Crystal record: K2Ca2AsP (P-4m2)

K2Ca2AsP was derived from KBaP (F-43m) by replacing 50% of the P by As in an ordered pattern, then replacing Ba by Ca.

The geometry is from r2SCAN (our DFT code, 500 eV cutoff) under symmetry constraints. Single-point runs followed with the hybrid HSE06 (our DFT code) and PBEsol+SOC (GPAW). Values from PBEsol (our DFT code) follow a separate relaxation.

Computing times, on virtual CPUs of a shared AMD EPYC server
Method | k-points | One run
r2SCAN (our DFT code) | 5×5×3 | 24 s on 1 CPU
PBEsol (our DFT code) | 5×5×3 | 17 s on 1 CPU
PBEsol+SOC (GPAW) | 5×5×3 | not given
r2SCAN+D3(BJ) (GPAW) | 5×5×3 | not given
TASK (VASP) | 5×5×3 | not given
HSE06 (our DFT code) | 3×3×2 | 44 s on 1 CPU
HSEsol+SOC (our DFT code) | 3×3×2 | 1.9 min on 2 CPUs
One run is the wall time to compute the 6-atom cell from scratch, at fixed geometry with those k-points, plus any analysis of its bands, orbitals and charges, which differs between methods.

The formation energy's elemental references include orthorhombic P.

{"space_group": "P-4m2 (No. 115)", "abc_angstrom": [5.13, 5.13, 7.258], "angles": [90, 90, 90], "sites": [["As", "1b", 0.5, 0.5, 0], ["P", "1d", 0, 0, 0.5], ["K", "2g", 0, 0.5, 0.2524], ["Ca", "2g", 0.5, 0, 0.255]]}

Property | Method and value
Band gap (eV) | r2SCAN gives 1.81, HSE06 gives 2.06, PBEsol gives 1.37, PBEsol+SOC gives 1.27
Formation energy (eV/atom) | r2SCAN gives −0.826, PBEsol gives −0.649
Volume per atom (Å³) | r2SCAN gives 31.83, PBEsol gives 30.98
Mean static permittivity | r2SCAN gives 9.6, PBEsol gives 10.6
Bulk modulus (GPa) | PBEsol gives 31
Harmonic-mean electron mass (m_e) | r2SCAN gives 0.302, PBEsol gives 0.236, PBEsol+SOC gives 0.218
Long-wavelength refractive index | r2SCAN gives 2.29, PBEsol gives 2.43
Shear modulus (GPa) | PBEsol gives 13

In r2SCAN the gap is direct; the valence edge is mainly As p and P p. TASK in the program VASP disagrees on the band gap, giving 2.72 eV. The cohesive energies that follow leave out zero-point motion and spin-orbit coupling. Auxiliary-field quantum Monte Carlo (AFQMC, in our DFT code with VASP) gives a cohesive energy of 2.76 ± 0.08 eV/atom at the r2SCAN geometry, while PBEsol gives 2.89, r2SCAN gives 2.86, Hartree-Fock gives 1.55 and the RPA on Hartree-Fock's orbitals gives 2.51.

At 0 K, r2SCAN finds no imaginary vibration at the zone centre.